Tetragonal La5PSb4 from first principles

The starting structure is a calculated one from the Alexandria database (agm006104668).

Structure relaxed by r2SCAN in our DFT code. Relaxed separately: PBEsol (our DFT code) and the machine-learned potential PET-MAD-S 1.6.

Computing times, on virtual CPUs of a shared AMD EPYC server
Method | k-points | One run
r2SCAN (our DFT code) | 7×7×7 | 69 s on 2 CPUs
r2SCAN (VASP) | 7×7×7 | not given
PBEsol (our DFT code) | 7×7×7 | 80 s on 1 CPU
r2SCAN+D4 (our DFT code) | 7×7×7 | 77 s on 1 CPU
HSE06 (our DFT code) | 7×7×7 | 57 s on 16 CPUs
HSEsol (our DFT code) | 7×7×7 | 2.2 min on 16 CPUs
PET-MAD-S 1.6 | n/a | under 1 s on 1 CPU
One run is the wall time to compute the 10-atom cell from scratch, at fixed geometry with those k-points, plus any analysis of its bands, orbitals and charges, which differs between methods.

The formation energy's elemental references include orthorhombic P. The density of states is a broadened average over interpolated bands, and can be 20% or more from the value at the Fermi level itself.

Tetragonal, I4/mmm (No. 139), with a = 4.583 Å, c = 32.283 Å
P 2b (0, 0, 1/2)
Sb 4e (0, 0, 0.0988), 4e (0, 0, 0.3019)
La 2a (0, 0, 0), 4e (0, 0, 0.1998), 4e (0, 0, 0.4059)

Property | r2SCAN | PBEsol | PET-MAD-S 1.6
Formation energy (eV/atom) | −1.555 | −1.280 | −1.540
Volume per atom (Å³) | 33.90 | 32.23 | 33.60
Bulk modulus (GPa) | n/a | 60 | 49
Density of states at E_F (states/eV per atom) | 0.07 | 0.14 | n/a
Shear modulus (GPa) | n/a | 33 | 34
Debye temperature from elasticity (K) | n/a | 239 | 242
Highest phonon at Γ (cm⁻¹) | n/a | 234 | 236

It has no band gap in r2SCAN, and the states at the Fermi level are mainly La d and Sb p. It has none in HSE06 or HSEsol either.

At 0 K, PBEsol finds no imaginary vibration at the zone centre.